Relaxed structures: RuAuF6

In RuAuF6, every Ru atom was replaced by Mn, Sb, Ir or Bi. Each began in the structure of RuAuF6, and the atoms and the lattice relaxed within its symmetry.

RuAuF6 (R-3), spin-polarized, relaxed in LDA (SIESTA):
{"group": "R-3", "cell": {"a": 4.952, "c": 13.905}, "sites": [["Au", "3a", 0, 0, 0], ["F", "18f", 0.0027, 0.3899, 0.9116], ["Ru", "3b", 0, 0, 0.5]]}

MnAuF6 (R-3), spin-polarized, unstable to distortion according to a learned potential, relaxed in LDA (SIESTA):
{"group": "R-3", "cell": {"a": 4.816, "c": 13.493}, "sites": [["Au", "3a", 0, 0, 0], ["F", "18f", 0.0062, 0.6156, 0.0907], ["Mn", "3b", 0, 0, 0.5]]}

SbAuF6 (R-3), unstable to distortion according to a learned potential, relaxed in PBEsol (VASP):
{"group": "R-3", "cell": {"a": 5.346, "c": 16.004}, "sites": [["Au", "3a", 0, 0, 0], ["F", "18f", 0.0053, 0.7099, 0.5699], ["Sb", "3b", 0, 0, 0.5]]}

SbAuF6 (R-3), unstable to distortion according to a learned potential, relaxed in LDA (SIESTA) (doubtful: it relaxed to a cell whose proportions differ from the given one's by over 8%):
{"group": "R-3", "cell": {"a": 5.119, "c": 14.055}, "sites": [["Au", "3a", 0, 0, 0], ["F", "18f", 0.0076, 0.6057, 0.9117], ["Sb", "3b", 0, 0, 0.5]]}

IrAuF6 (R-3), spin-polarized, relaxed in LDA (SIESTA) (doubtful):
{"group": "R-3", "cell": {"a": 4.955, "c": 13.665}, "sites": [["Au", "3a", 0, 0, 0], ["F", "18f", 0.0095, 0.6177, 0.9123], ["Ir", "3b", 0, 0, 0.5]]}

BiAuF6 (Fm-3m), unstable to distortion according to a learned potential, relaxed in PBEsol (VASP):
{"group": "Fm-3m", "cell": {"a": 8.636}, "sites": [["Au", "4a", 0, 0, 0], ["Bi", "4b", 0, 0, 0.5], ["F", "24e", 0, 0, 0.2462]]}

SbAuF6 (R-3), held on the lattice of RuAuF6, relaxed in PBEsol (VASP):
{"group": "R-3", "cell": {"a": 5.193, "c": 14.786}, "sites": [["Au", "3a", 0, 0, 0], ["F", "18f", 0.0109, 0.6185, 0.0919], ["Sb", "3b", 0, 0, 0.5]]}

SbAuF6 (R-3), held on the lattice of RuAuF6, relaxed in LDA (SIESTA):
{"group": "R-3", "cell": {"a": 4.953, "c": 13.896}, "sites": [["Au", "3a", 0, 0, 0], ["F", "18f", 0.0198, 0.605, 0.9124], ["Sb", "3b", 0, 0, 0.5]]}
